Relaxed structures: Ge

One point defect at a time was put into strained Ge: Ge vacancy (site 1 of 2); Ge vacancy (site 2 of 2). The perfect cell has 32 atoms. Its lattice was held, and the atoms relaxed.

A neutral Ge vacancy (site 1 of 2) in Ge (P63/mmc), under -3% of biaxial strain in the (0001) plane, 32-atom cell, relaxed in PBE (GPAW):
{"group": "P3m1", "cell": {"a": 7.902, "c": 13.488}, "sites": [["Ge", "1a", 0, 0, 0.0911], ["Ge", "1a", 0, 0, 0.5617], ["Ge", "1a", 0, 0, 0.9072], ["Ge", "1b", "1/3", "2/3", 0.6554], ["Ge", "1b", "1/3", "2/3", 0.8415], ["Ge", "1c", "2/3", "1/3", 0.1636], ["Ge", "1c", "2/3", "1/3", 0.3502], ["Ge", "3d", 0.0015, 0.5007, 0.0956], ["Ge", "3d", 0.0127, 0.5063, 0.4032], ["Ge", "3d", 0.1367, 0.2733, 0.354], ["Ge", "3d", 0.1647, 0.3293, 0.1648], ["Ge", "3d", 0.3199, 0.1599, 0.6519], ["Ge", "3d", 0.3319, 0.1659, 0.84], ["Ge", "3d", 0.5005, 0.001, 0.9091], ["Ge", "3d", 0.5019, 0.0037, 0.5883]]}

A neutral Ge vacancy (site 2 of 2) in Ge (P63/mmc), under -3% of biaxial strain in the (0001) plane, 32-atom cell, relaxed in PBE (GPAW):
{"group": "P3m1", "cell": {"a": 7.902, "c": 13.488}, "sites": [["Ge", "1a", 0, 0, 0.1851], ["Ge", "1b", "1/3", "2/3", 0.0945], ["Ge", "1b", "1/3", "2/3", 0.4032], ["Ge", "1b", "1/3", "2/3", 0.5887], ["Ge", "1b", "1/3", "2/3", 0.91], ["Ge", "1c", "2/3", "1/3", 0.6498], ["Ge", "1c", "2/3", "1/3", 0.8411], ["Ge", "3d", 0.1651, 0.3302, 0.6562], ["Ge", "3d", 0.1659, 0.3318, 0.8426], ["Ge", "3d", 0.2712, 0.1356, 0.3957], ["Ge", "3d", 0.3217, 0.1608, 0.097], ["Ge", "3d", 0.3305, 0.1652, 0.5829], ["Ge", "3d", 0.3336, 0.1668, 0.9106], ["Ge", "3d", 0.5013, 0.0026, 0.1615], ["Ge", "3d", 0.5057, 0.0114, 0.3484]]}
